Relaxed structures from a DFT study of Au on In's site in ZnInGaO4 (R3m)

They can include metastable forms and reference structures, such as a clean host or a free molecule. Learned potentials proposed many of the starting structures, and made any amorphous part.

A periodic cell (AuGa9In8O36Zn9), relaxed in DD-RSH-CAM:
63
Lattice="-4.966 -8.6013 0 4.966 -8.6013 0 -1.6553 -4.7785 8.5883" pbc="T T T"
Zn -3.284 -5.771 0.055
O -1.653 -12.371 0.529
O 3.314 -9.562 0.54
O -0.044 -15.272 0.573
O 1.67 -12.418 0.554
O 0.009 -9.57 0.568
O -3.322 -9.533 0.553
O -1.595 -6.756 0.585
O 1.642 -6.709 0.551
O -0.019 -3.818 0.551
O -1.724 -14.279 2.441
O 1.721 -14.312 2.413
O -0.004 -17.147 2.491
Ga -0.012 -15.211 2.489
Ga -1.675 -12.386 2.515
Ga 1.681 -12.409 2.526
O 0.008 -11.483 2.505
O -3.333 -11.426 2.499
O 3.328 -11.427 2.519
Ga 0.006 -9.579 2.518
Ga -3.356 -9.53 2.513
Ga 3.351 -9.535 2.508
O 1.686 -8.629 2.54
Ga -1.636 -6.715 2.52
Ga 1.651 -6.696 2.509
O 0.008 -5.739 2.508
Ga -0.004 -3.821 2.53
O -1.678 -8.649 2.579
O 0.005 -14.927 4.32
O -3.297 -15.328 4.462
O -4.965 -12.471 4.457
O -1.693 -12.353 4.464
O 1.694 -12.37 4.467
O 0.011 -9.56 4.466
O -1.669 -6.719 4.464
O -1.516 -18.134 4.552
O -3.459 -9.534 4.553
Au -0.002 -17.213 5.531
In -1.631 -14.311 5.454
In 1.629 -14.313 5.476
In 0.001 -11.46 5.524
In -1.668 -8.615 5.499
In 1.668 -8.611 5.518
In -0.002 -5.758 5.518
In -3.341 -11.512 5.598
In 3.341 -11.508 5.6
O -1.515 -16.285 6.505
O -3.448 -7.688 6.503
O -3.269 -13.484 6.566
O -0.006 -13.346 6.579
O -1.667 -10.489 6.573
O 1.659 -10.49 6.58
O -0.009 -7.664 6.569
O -1.697 -4.869 6.574
O -4.962 -10.943 6.759
Zn 1.636 -16.245 8.548
Zn -3.307 -13.405 8.54
Zn -1.62 -16.257 8.556
Zn 0.001 -13.383 8.552
Zn 3.303 -13.348 8.555
Zn -1.657 -10.518 8.569
Zn 1.628 -10.482 8.583
Zn -0.019 -7.622 8.566

A periodic cell (AuGa9In8O36Zn9, charge -1, net moment 1 μB), relaxed in DD-RSH-CAM:
63
Lattice="-4.966 -8.6013 0 4.966 -8.6013 0 -1.6553 -4.7785 8.5883" pbc="T T T"
Zn 1.631 -8.593 0.008
Zn -1.63 -2.873 0.047
O -0.003 -15.303 0.579
O -1.649 -12.427 0.582
O 1.645 -12.436 0.556
O -3.329 -9.562 0.574
O -0.026 -9.573 0.557
O 3.287 -9.532 0.591
O -1.655 -6.686 0.558
O 1.663 -6.674 0.558
O 0.062 -3.846 0.578
O 3.324 -11.523 2.42
O -0.026 -17.221 2.527
O 1.655 -14.354 2.495
O -1.643 -14.34 2.514
Ga -1.643 -12.424 2.533
Ga 1.659 -12.446 2.531
O -3.293 -11.46 2.54
O 0.013 -11.467 2.519
Ga -0.024 -9.552 2.531
Ga 3.264 -9.577 2.518
O -1.674 -8.595 2.482
O 1.6 -8.572 2.453
Ga -1.651 -6.688 2.525
Ga 1.654 -6.681 2.516
O 0.005 -5.739 2.497
Ga 0.023 -3.834 2.519
Ga 0.003 -15.312 2.552
Ga -3.328 -9.551 2.551
O 3.017 -9.733 4.353
O -3.296 -15.279 4.451
O 0.029 -15.266 4.498
O 1.643 -12.46 4.471
O -4.954 -12.423 4.454
O -1.65 -12.432 4.479
O -0.041 -9.558 4.472
O -3.269 -9.545 4.494
O -1.623 -6.674 4.452
In -1.644 -14.349 5.542
In 0 -11.469 5.541
In 3.304 -11.462 5.524
In -3.312 -11.448 5.531
In 1.659 -8.609 5.509
In 0.013 -5.729 5.532
Au 0.012 -17.196 5.581
In 1.68 -14.342 5.582
In -1.647 -8.577 5.581
O -1.698 -16.241 6.584
O -3.304 -13.367 6.581
O -0.008 -13.373 6.606
O -4.981 -10.547 6.583
O -1.655 -10.519 6.596
O 1.633 -10.521 6.602
O 0.065 -7.633 6.579
O -1.616 -4.731 6.585
O -2.962 -7.444 6.746
Zn -3.303 -19.116 8.578
Zn -0.012 -19.122 8.565
Zn -1.652 -16.257 8.56
Zn -3.331 -13.382 8.576
Zn 3.29 -13.391 8.572
Zn -1.649 -10.515 8.573
Zn 0.012 -7.641 8.554

A periodic cell (AuGa9In8O36Zn9, charge -2), relaxed in DD-RSH-CAM:
63
Lattice="-4.966 -8.6013 0 4.966 -8.6013 0 -1.6553 -4.7785 8.5883" pbc="T T T"
Zn -3.306 -5.759 0.064
Zn -1.615 -2.829 0.066
O -3.277 -9.557 0.536
O -1.614 -6.684 0.529
O 1.672 -6.681 0.535
O 0.033 -3.833 0.528
O 0.002 -15.311 0.596
O -1.633 -12.436 0.563
O 1.645 -12.4 0.605
O 0.039 -9.542 0.562
O 3.345 -9.519 0.596
O 1.711 -14.333 2.437
O -3.293 -11.501 2.42
O 3.353 -11.488 2.434
O -1.6 -8.569 2.419
O 0.03 -5.731 2.447
O 0.055 -17.214 2.517
O -1.653 -14.337 2.457
Ga -1.639 -12.433 2.526
Ga 1.671 -12.413 2.523
O 0.003 -11.45 2.509
Ga -3.26 -9.566 2.517
Ga 0.034 -9.537 2.525
O 1.675 -8.571 2.458
Ga -1.611 -6.682 2.491
Ga 1.675 -6.681 2.502
Ga 0.033 -3.835 2.491
Ga 0.024 -15.298 2.568
Ga 3.346 -9.544 2.568
O -3.312 -15.27 4.427
O 0.038 -15.075 4.408
O -4.936 -12.441 4.415
O 1.668 -12.411 4.434
O -2.997 -9.717 4.351
O 3.158 -9.668 4.407
O -1.608 -6.677 4.416
O -1.629 -12.448 4.456
O 0.052 -9.538 4.456
In -1.604 -14.377 5.524
In 1.663 -14.313 5.477
In -3.284 -11.468 5.49
In 0.014 -11.455 5.514
In 3.313 -11.454 5.478
In -1.624 -8.594 5.49
In 1.735 -8.594 5.524
In 0.028 -5.73 5.53
Au 0.456 -17.442 6.408
O -1.638 -4.766 6.548
O -3.288 -13.359 6.557
O 0.028 -13.337 6.597
O -1.611 -10.517 6.577
O 1.651 -10.526 6.598
O 0.012 -7.644 6.557
O -1.884 -16.095 6.67
O -5.02 -10.841 6.677
O -3.032 -7.399 6.678
Zn -4.933 -16.253 8.542
Zn -6.594 -13.377 8.544
Zn -3.272 -13.377 8.543
Zn -1.628 -10.509 8.539
Zn -3.284 -19.119 8.571
Zn -1.661 -16.224 8.566
Zn 0.035 -13.371 8.57

A periodic cell (AuGa9In8O36Zn9, net moment 2 μB), relaxed in DD-RSH-CAM:
63
Lattice="-4.966 -8.6013 0 4.966 -8.6013 0 -1.6553 -4.7785 8.5883" pbc="T T T"
O -0.001 -15.287 0.552
O -1.656 -12.426 0.557
O 1.656 -12.425 0.563
O -3.307 -9.56 0.551
O -0.001 -9.558 0.556
O 3.306 -9.561 0.552
O -1.658 -6.691 0.556
O 1.656 -6.69 0.557
O -0.002 -3.822 0.557
O 0.002 -17.204 2.472
Ga 0.001 -15.297 2.513
O -1.651 -14.339 2.507
O 1.655 -14.339 2.504
Ga -1.654 -12.426 2.515
Ga 1.656 -12.425 2.521
O -3.309 -11.468 2.503
O 0.002 -11.47 2.5
O 3.313 -11.468 2.508
Ga -3.313 -9.556 2.51
Ga 0.001 -9.558 2.514
Ga 3.316 -9.556 2.512
O -1.656 -8.603 2.505
O 1.66 -8.604 2.502
Ga -1.654 -6.691 2.516
Ga 1.657 -6.691 2.515
O 0.002 -5.736 2.497
Ga 0.001 -3.825 2.516
O -1.663 -18.163 4.467
O -3.312 -15.292 4.461
O 0 -15.283 4.468
O -4.965 -12.427 4.462
O -1.653 -12.424 4.463
O 1.656 -12.425 4.466
O -3.299 -9.565 4.466
O 0.001 -9.56 4.462
O -1.654 -6.69 4.462
Au -0.001 -17.202 5.543
In -1.656 -14.335 5.522
In 1.654 -14.335 5.526
In -3.31 -11.469 5.526
In 0 -11.469 5.532
In 3.311 -11.468 5.526
In -1.654 -8.603 5.523
In 1.654 -8.602 5.523
In -0.001 -5.734 5.528
O -1.679 -16.233 6.582
O -3.311 -13.378 6.573
O -0.003 -13.379 6.577
O -4.966 -10.532 6.58
O -1.656 -10.511 6.578
O 1.653 -10.511 6.575
O -3.292 -7.636 6.58
O -0.002 -7.646 6.573
O -1.659 -4.776 6.575
Zn -0.001 -19.109 8.573
Zn -1.652 -16.25 8.575
Zn 1.649 -16.251 8.571
Zn -3.311 -13.38 8.564
Zn -0.002 -13.38 8.567
Zn -1.656 -10.513 8.569
Zn 1.654 -10.513 8.565
Zn -0.001 -7.647 8.565
Zn -1.656 -4.779 8.571

A periodic cell (AuGa9In8O36Zn9), relaxed in HSE06:
63
Lattice="-4.966 -8.6013 0 4.966 -8.6013 0 -1.6553 -4.7785 8.5883" pbc="T T T"
Zn -0.042 -11.442 0.035
O 0.033 -15.314 0.52
O -3.26 -9.586 0.531
O 3.345 -9.579 0.52
O -1.693 -6.641 0.532
O -0.065 -3.816 0.536
O -1.666 -12.488 0.571
O 1.634 -12.409 0.57
O 0.041 -9.516 0.574
O 1.654 -6.689 0.564
O -3.321 -11.545 2.444
O -1.594 -8.55 2.443
O 0.065 -17.241 2.476
Ga 0.01 -15.349 2.499
O -1.615 -14.393 2.523
Ga -1.657 -12.469 2.527
Ga 1.631 -12.412 2.53
O -0.021 -11.459 2.494
Ga -3.226 -9.607 2.479
Ga 0.037 -9.535 2.523
Ga 3.366 -9.538 2.505
O 1.726 -8.611 2.515
Ga -1.665 -6.666 2.507
Ga 1.662 -6.694 2.532
O -0.009 -5.73 2.494
Ga -0.025 -3.823 2.504
O 1.613 -14.335 2.554
O 3.288 -11.428 2.564
O -2.997 -9.74 4.326
O -1.565 -18.049 4.546
O -0.051 -15.424 4.547
O -3.362 -15.266 4.461
O -1.626 -12.49 4.469
O -4.984 -12.404 4.464
O 1.644 -12.422 4.471
O 0.075 -9.553 4.47
O -1.685 -6.684 4.467
Au -0.007 -17.199 5.532
In 1.639 -14.342 5.518
In -3.285 -11.455 5.484
In 0 -11.471 5.533
In 3.309 -11.454 5.508
In -1.655 -8.63 5.477
In -0.023 -5.721 5.541
In -1.705 -14.337 5.601
In 1.632 -8.559 5.603
O -4.94 -10.373 6.52
O -3.422 -7.737 6.52
O 0.013 -13.393 6.587
O -3.372 -13.289 6.593
O -1.628 -10.526 6.597
O 1.675 -10.521 6.581
O -0.112 -7.638 6.594
O -1.678 -4.764 6.577
O -2.028 -16.032 6.754
Zn -0.014 -19.068 8.538
Zn 1.608 -16.258 8.535
Zn -6.574 -13.412 8.549
Zn -3.276 -13.353 8.57
Zn 0.029 -13.373 8.57
Zn -1.66 -10.508 8.558
Zn 1.668 -10.546 8.561
Zn 0.001 -7.694 8.569

A periodic cell (AuGa9In8O36Zn9, charge +1, atomic moments summing to 0.9 μB), relaxed in r2SCAN:
63
Lattice="-4.966 -8.6013 0 4.966 -8.6013 0 -1.6553 -4.7785 8.5883" pbc="T T T"
Zn -3.292 -5.733 0.018
O -0.012 -15.266 0.524
O -1.654 -12.4 0.526
O -3.307 -9.555 0.521
O 0.006 -9.561 0.544
O 3.306 -9.574 0.507
O 1.653 -6.704 0.546
O 1.667 -12.42 0.556
O -1.645 -6.717 0.56
O -0.013 -3.817 0.551
O -0.002 -17.177 2.447
Ga -0.006 -15.268 2.478
O -1.667 -14.313 2.494
O 1.667 -14.329 2.488
Ga -1.659 -12.405 2.507
Ga 1.663 -12.412 2.52
O 0.002 -11.473 2.498
O -3.318 -11.441 2.523
O 3.321 -11.437 2.545
Ga 0.003 -9.568 2.51
Ga -3.338 -9.54 2.471
Ga 3.34 -9.543 2.468
O 1.682 -8.623 2.544
Ga -1.652 -6.701 2.524
Ga 1.658 -6.693 2.513
O 0.002 -5.736 2.515
Ga -0.002 -3.82 2.534
O -1.673 -8.626 2.556
O -0.002 -15.229 4.426
O -1.538 -18.111 4.519
O -3.3 -15.307 4.477
O -4.965 -12.436 4.48
O -1.665 -12.395 4.46
O 1.663 -12.405 4.464
O 0.001 -9.568 4.462
O -3.433 -9.518 4.521
O -1.671 -6.704 4.482
Au 0 -17.213 5.542
In -1.649 -14.315 5.498
In 1.646 -14.318 5.514
In -0.001 -11.471 5.542
In -1.652 -8.611 5.518
In 1.648 -8.606 5.519
In -0.004 -5.742 5.542
In -3.315 -11.498 5.559
In 3.314 -11.495 5.555
O -1.542 -16.297 6.553
O -3.296 -13.419 6.599
O -0.007 -13.382 6.586
O -4.963 -10.604 6.65
O -1.671 -10.498 6.593
O 1.664 -10.496 6.581
O -3.422 -7.704 6.554
O -0.006 -7.657 6.591
O -1.672 -4.81 6.6
Zn -0.001 -13.381 8.547
Zn -1.635 -16.254 8.574
Zn -3.302 -13.387 8.557
Zn 3.314 -13.36 8.559
Zn -1.66 -10.515 8.575
Zn 1.637 -10.494 8.556
Zn -3.32 -7.661 8.563
Zn -0.011 -7.646 8.561

A periodic cell (AuGa9In8O36Zn9, charge -1, atomic moments summing to 1 μB), relaxed in r2SCAN:
63
Lattice="-4.966 -8.6013 0 4.966 -8.6013 0 -1.6553 -4.7785 8.5883" pbc="T T T"
Zn -3.293 -5.738 0.046
Zn 3.28 -5.713 0.005
O -1.657 -12.389 0.541
O 1.664 -12.4 0.545
O 1.641 -6.713 0.542
O -0.002 -3.826 0.543
O -0.038 -15.276 0.571
O 0.001 -9.564 0.564
O -3.316 -9.535 0.563
O 3.325 -9.547 0.569
O -1.605 -6.733 0.561
O -1.713 -14.302 2.443
O 1.711 -14.318 2.41
O 0.005 -17.163 2.522
Ga -0.008 -15.236 2.508
Ga -1.669 -12.404 2.524
Ga 1.677 -12.413 2.528
O -3.324 -11.452 2.476
O 0.007 -11.481 2.514
O 3.328 -11.453 2.491
Ga 0.004 -9.569 2.524
Ga -3.327 -9.542 2.549
O -1.654 -8.621 2.536
O 1.665 -8.615 2.51
Ga -1.632 -6.705 2.512
Ga 1.644 -6.698 2.509
O 0.008 -5.733 2.491
Ga 0.001 -3.825 2.519
Ga 3.335 -9.544 2.55
O 0.009 -14.951 4.35
O -3.317 -15.313 4.45
O -1.664 -18.194 4.499
O -4.964 -12.456 4.452
O -1.68 -12.389 4.47
O 1.686 -12.398 4.473
O -3.3 -9.6 4.495
O 0.01 -9.562 4.475
O -1.65 -6.7 4.452
In -1.644 -14.342 5.511
In 1.645 -14.341 5.533
In 0.002 -11.475 5.546
In -1.67 -8.611 5.537
In 0.002 -5.746 5.54
Au 0 -17.222 5.604
In -3.326 -11.485 5.593
In 3.328 -11.483 5.594
In 1.668 -8.607 5.552
O -1.69 -16.213 6.605
O -3.284 -13.448 6.595
O -0.004 -13.364 6.622
O -1.644 -10.511 6.611
O 1.641 -10.512 6.626
O -0.009 -7.656 6.602
O -3.279 -7.619 6.607
O -1.678 -4.84 6.607
O -4.966 -10.929 6.772
Zn -3.31 -13.393 8.549
Zn -1.652 -21.951 8.572
Zn -1.643 -16.248 8.556
Zn 1.661 -16.229 8.564
Zn 0.005 -13.396 8.578
Zn -1.651 -10.516 8.567
Zn -0.011 -7.621 8.574
